Relaxed structures: CuSbS2

Films of CuSbS2 with (100) faces were cut to different thicknesses. Each has the bulk's composition, and bare surfaces. Indices refer to the conventional cell of the ordered crystal (Pmn21). The in-plane lattice was held at the bulk's, and all atoms relaxed.

CuSbS2 (Pmn21), relaxed in PBEsol (GPAW):
{"group": "Pmn2_1", "cell": {"a": 3.873, "b": 10.781, "c": 3.873}, "sites": [["Cu", "2a", 0, 0.4761, 0.8561], ["S", "2a", 0, 0.1043, 0.9102], ["S", "2a", 0, 0.6251, 0.4381], ["Sb", "2a", 0, 0.8261, 0.7956]]}

The (100) surface of CuSbS2 (Pmn21), 3.9 Å film, relaxed in PBEsol (GPAW):
8
Lattice="10.7815 0 0 0 3.8726 0 0 0 14.936" pbc="T T F"
S 4.154 0.484 6.26
Sb 1.636 0.484 6.501
S 9.241 0.484 6.854
Cu 4.85 2.42 7.004
Cu 5.932 0.484 7.932
S 1.541 2.42 8.082
Sb 9.146 2.42 8.435
S 6.627 2.42 8.676

The (100) surface of CuSbS2 (Pmn21), 5.8 Å film, relaxed in PBEsol (GPAW):
12
Lattice="10.7815 0 0 0 3.8726 0 0 0 16.872" pbc="T T F"
Sb 1.762 3.307 6.042
S 3.828 0.741 6.124
S 10.38 0.634 6.521
Cu 4.503 2.683 7.065
Cu 5.351 0.742 8.436
S 1.742 2.39 8.436
S 6.378 2.671 8.436
Sb 10.003 2.705 8.436
Cu 4.503 2.683 9.807
S 10.38 0.634 10.351
S 3.828 0.741 10.748
Sb 1.762 3.307 10.83

The (100) surface of CuSbS2 (Pmn21), 7.7 Å film, relaxed in PBEsol (GPAW):
16
Lattice="10.7815 0 0 0 3.8726 0 0 0 18.808" pbc="T T F"
S 4.225 0.484 6.188
Sb 1.748 0.484 6.38
S 9.302 0.484 6.761
Cu 4.97 2.42 6.91
S 1.607 2.42 7.993
Cu 5.484 0.484 8.372
Sb 9.186 2.42 8.35
S 6.653 2.42 8.506
S 4.129 0.484 10.302
Cu 5.298 2.42 10.436
Sb 1.596 0.484 10.458
S 9.174 0.484 10.815
Cu 5.812 0.484 11.898
S 1.479 2.42 12.047
Sb 9.033 2.42 12.428
S 6.556 2.42 12.62
